Relaxed structures: Ta3AlC2

A uniaxial stress strained Ta3AlC2 along [1-100]. Positive strain is tensile. The atoms and the rest of the lattice relaxed, so that the only stress is the imposed one.

Ta3AlC2 (P63/mmc), -2% uniaxial strain along [1-100], relaxed in PBE (VASP):
{"group": "Cmcm", "cell": {"a": 3.114, "b": 5.264, "c": 19.379}, "sites": [["Al", "4c", 0, 0.0071, 0.25], ["C", "8f", 0, 0.3351, 0.0683], ["Ta", "4a", 0, 0, 0], ["Ta", "8f", 0, 0.33, 0.6341]]}

Ta3AlC2 (P63/mmc), -1% uniaxial strain along [1-100], relaxed in PBE (VASP):
{"group": "Cmcm", "cell": {"a": 3.107, "b": 5.318, "c": 19.332}, "sites": [["Al", "4c", 0, 0.0034, 0.25], ["C", "8f", 0, 0.3342, 0.0683], ["Ta", "4a", 0, 0, 0], ["Ta", "8f", 0, 0.3317, 0.6341]]}

Ta3AlC2 (P63/mmc), +1% uniaxial strain along [1-100], relaxed in PBE (VASP):
{"group": "Cmcm", "cell": {"a": 3.096, "b": 5.425, "c": 19.228}, "sites": [["Al", "4c", 0, 0.0031, 0.25], ["C", "8f", 0, 0.3325, 0.5684], ["Ta", "4a", 0, 0, 0], ["Ta", "8f", 0, 0.3348, 0.134]]}

Ta3AlC2 (P63/mmc), +2% uniaxial strain along [1-100], relaxed in PBE (VASP):
{"group": "Cmcm", "cell": {"a": 3.091, "b": 5.479, "c": 19.165}, "sites": [["Al", "4c", 0, 0.0061, 0.25], ["C", "8f", 0, 0.3318, 0.5685], ["Ta", "4a", 0, 0, 0], ["Ta", "8f", 0, 0.3363, 0.134]]}

Ta3AlC2 (P63/mmc), +2% uniaxial strain along [1-100], other dimensions held, relaxed in PBE (VASP):
{"group": "Cmcm", "cell": {"a": 3.101, "b": 5.479, "c": 19.282}, "sites": [["Al", "4c", 0, 0.0049, 0.25], ["C", "8f", 0, 0.3321, 0.5683], ["Ta", "4a", 0, 0, 0], ["Ta", "8f", 0, 0.3357, 0.1336]]}
